Relaxed structures: Sr3In2Sn2

Films of Sr3In2Sn2 were cut with (010) or (100) faces. Each has the bulk's composition, and bare surfaces. Indices refer to the conventional cell of the ordered crystal (Immm). The in-plane lattice was held at the bulk's, and all atoms relaxed.

Sr3In2Sn2 (Immm), relaxed in PBEsol:
{"group": "Immm", "cell": {"a": 4.581, "b": 4.904, "c": 20.532}, "sites": [["In", "4i", 0, 0, 0.4334], ["Sn", "4j", 0, 0.5, 0.1483], ["Sr", "2a", 0, 0, 0], ["Sr", "4j", 0, 0.5, 0.3155]]}

The (010) surface of Sr3In2Sn2 (Immm), 9.8 Å film, relaxed in r2SCAN:
28
Lattice="4.6222 0 0 0 20.6642 0 0 0 20.3548" pbc="T T F"
Sr 4.621 6.335 6.417
Sr 4.621 14.33 6.417
In 2.31 1.427 6.469
In 2.31 19.237 6.469
Sn 4.621 2.997 6.717
Sr 2.31 10.332 6.723
Sn 4.621 17.667 6.717
Sn 2.31 7.235 8.69
Sn 2.31 13.43 8.69
Sr 4.621 0 8.917
In 4.621 8.935 8.887
In 4.621 11.73 8.887
Sr 2.31 3.812 9.043
Sr 2.31 16.852 9.043
Sr 4.621 6.52 11.312
Sr 4.621 14.145 11.312
Sr 2.31 10.332 11.438
In 2.31 1.397 11.468
In 2.31 19.267 11.468
Sn 4.621 3.098 11.665
Sn 4.621 17.567 11.665
Sr 4.621 0 13.632
Sn 2.31 7.335 13.638
Sn 2.31 13.329 13.638
Sr 2.31 3.998 13.938
In 4.621 8.905 13.886
In 4.621 11.759 13.886
Sr 2.31 16.667 13.938

The (010) surface of Sr3In2Sn2 (Immm), 9.8 Å film, relaxed in PBEsol:
28
Lattice="4.5811 0 0 0 20.5321 0 0 0 20.3548" pbc="T T F"
Sr 4.58 6.312 6.489
Sr 4.58 14.22 6.489
In 2.289 1.416 6.574
In 2.289 19.116 6.574
Sn 4.58 3 6.774
Sr 2.289 10.266 6.813
Sn 4.58 17.532 6.774
Sn 2.289 7.182 8.739
Sn 2.289 13.35 8.739
Sr 4.58 0 8.929
In 4.58 8.878 8.922
In 4.58 11.654 8.922
Sr 2.289 3.81 9.064
Sr 2.289 16.722 9.064
Sr 4.58 6.456 11.291
Sr 4.58 14.076 11.291
In 2.289 1.388 11.433
Sr 2.289 10.266 11.426
In 2.289 19.144 11.433
Sn 4.58 3.084 11.616
Sn 4.58 17.448 11.616
Sr 4.58 0 13.542
Sn 2.289 7.266 13.581
Sn 2.289 13.266 13.581
In 4.58 8.85 13.781
In 4.58 11.682 13.781
Sr 2.289 3.954 13.866
Sr 2.289 16.578 13.866

The (100) surface of Sr3In2Sn2 (Immm), 11.4 Å film, relaxed in r2SCAN:
35
Lattice="20.6642 0 0 0 5.0096 0 0 0 22.1554" pbc="T T F"
In 1.408 2.503 6.217
In 19.256 2.503 6.217
Sr 10.332 2.503 6.337
Sn 7.476 5.008 6.333
Sn 13.188 5.008 6.333
Sr 3.914 5.008 6.439
Sr 16.75 5.008 6.439
Sn 2.98 2.503 8.725
Sr 6.549 2.503 8.719
Sr 14.115 2.503 8.719
Sn 17.684 2.503 8.725
Sr 0 5.008 8.687
In 8.961 5.008 8.729
In 11.703 5.008 8.729
In 1.367 2.503 11.078
Sr 10.332 2.503 11.078
In 19.297 2.503 11.078
Sr 3.828 5.008 11.078
Sn 7.327 5.008 11.078
Sn 13.337 5.008 11.078
Sr 16.836 5.008 11.078
Sn 2.98 2.503 13.43
Sr 6.549 2.503 13.436
Sr 14.115 2.503 13.436
Sn 17.684 2.503 13.43
In 8.961 5.008 13.426
In 11.703 5.008 13.426
Sr 0 5.008 13.469
Sr 3.914 5.008 15.716
Sr 16.75 5.008 15.716
Sr 10.332 2.503 15.818
Sn 7.476 5.008 15.822
Sn 13.188 5.008 15.822
In 1.408 2.503 15.938
In 19.256 2.503 15.938

The (100) surface of Sr3In2Sn2 (Immm), 11.4 Å film, relaxed in PBEsol:
35
Lattice="20.5321 0 0 0 4.9044 0 0 0 22.1554" pbc="T T F"
In 1.402 2.451 6.272
In 19.13 2.451 6.272
Sr 10.266 2.451 6.399
Sn 7.429 4.903 6.353
Sn 13.103 4.903 6.353
Sr 3.907 4.903 6.502
Sr 16.625 4.903 6.502
Sr 6.503 2.451 8.743
Sr 14.029 2.451 8.743
Sr 0 4.903 8.729
Sn 2.983 2.451 8.752
Sn 17.55 2.451 8.752
In 8.903 4.903 8.751
In 11.629 4.903 8.751
In 1.364 2.451 11.078
Sr 10.266 2.451 11.078
In 19.168 2.451 11.078
Sr 3.818 4.903 11.078
Sn 7.279 4.903 11.078
Sn 13.253 4.903 11.078
Sr 16.714 4.903 11.078
Sn 2.983 2.451 13.404
Sr 6.503 2.451 13.412
Sr 14.029 2.451 13.412
Sn 17.55 2.451 13.404
Sr 0 4.903 13.427
In 8.903 4.903 13.404
In 11.629 4.903 13.404
Sr 3.907 4.903 15.654
Sr 16.625 4.903 15.654
Sr 10.266 2.451 15.756
Sn 7.429 4.903 15.803
Sn 13.103 4.903 15.803
In 1.402 2.451 15.883
In 19.13 2.451 15.883
